Relaxed structures: BN

A uniaxial stress strained BN along [11-20]. Positive strain is tensile. The atoms and the rest of the lattice relaxed, so that the only stress is the imposed one.

BN (R3m), -3% uniaxial strain along [11-20], relaxed in r2SCAN+rVV10 (VASP):
{"group": "Cm", "cell": {"a": 4.363, "b": 2.427, "c": 3.51, "beta": 113.34}, "sites": [["B", "2a", 0.4907, 0.5, 0.0079], ["N", "2a", 0.1604, 0.5, 0.0089]]}

BN (R3m), -3% uniaxial strain along [11-20], relaxed in rev-vdW-DF2 (VASP):
{"group": "Cm", "cell": {"a": 4.379, "b": 2.435, "c": 3.522, "beta": 113.3}, "sites": [["B", "2a", 0.4907, 0.5, 0.0078], ["N", "2a", 0.1604, 0.5, 0.009]]}

BN (R3m), -1.5% uniaxial strain along [11-20], relaxed in r2SCAN+rVV10 (VASP):
{"group": "Cm", "cell": {"a": 4.348, "b": 2.465, "c": 3.522, "beta": 113.71}, "sites": [["B", "2a", 0.4914, 0.5, 0.0079], ["N", "2a", 0.1597, 0.5, 0.0089]]}

BN (R3m), -1.5% uniaxial strain along [11-20], relaxed in rev-vdW-DF2 (VASP):
{"group": "Cm", "cell": {"a": 4.364, "b": 2.473, "c": 3.534, "beta": 113.69}, "sites": [["B", "2a", 0.4914, 0.5, 0.0078], ["N", "2a", 0.1597, 0.5, 0.009]]}

BN (R3m), +1.5% uniaxial strain along [11-20], relaxed in r2SCAN+rVV10 (VASP):
{"group": "Cm", "cell": {"a": 4.32, "b": 2.54, "c": 3.549, "beta": 114.58}, "sites": [["B", "2a", 0.4926, 0.5, 0.0079], ["N", "2a", 0.1585, 0.5, 0.0089]]}

BN (R3m), +1.5% uniaxial strain along [11-20], relaxed in rev-vdW-DF2 (VASP):
{"group": "Cm", "cell": {"a": 4.334, "b": 2.548, "c": 3.56, "beta": 114.58}, "sites": [["B", "2a", 0.4926, 0.5, 0.0078], ["N", "2a", 0.1585, 0.5, 0.009]]}

BN (R3m), +3% uniaxial strain along [11-20], relaxed in r2SCAN+rVV10 (VASP):
{"group": "Cm", "cell": {"a": 4.306, "b": 2.577, "c": 3.565, "beta": 115.15}, "sites": [["B", "2a", 0.4931, 0.5, 0.0079], ["N", "2a", 0.158, 0.5, 0.0089]]}

BN (R3m), +3% uniaxial strain along [11-20], relaxed in rev-vdW-DF2 (VASP):
{"group": "Cm", "cell": {"a": 4.32, "b": 2.586, "c": 3.575, "beta": 115.16}, "sites": [["B", "2a", 0.4931, 0.5, 0.0078], ["N", "2a", 0.158, 0.5, 0.009]]}

BN (R3m), +3% uniaxial strain along [11-20], other dimensions held, relaxed in r2SCAN+rVV10 (VASP):
{"group": "Cm", "cell": {"a": 4.334, "b": 2.577, "c": 3.535, "beta": 114.12}, "sites": [["B", "2a", 0.4798, 0.5, 0.9921], ["N", "2a", 0.3145, 0, 0.9911]]}

BN (R3m), +3% uniaxial strain along [11-20], other dimensions held, relaxed in rev-vdW-DF2 (VASP):
{"group": "Cm", "cell": {"a": 4.349, "b": 2.586, "c": 3.547, "beta": 114.12}, "sites": [["B", "2a", 0.4798, 0.5, 0.9922], ["N", "2a", 0.3145, 0, 0.991]]}
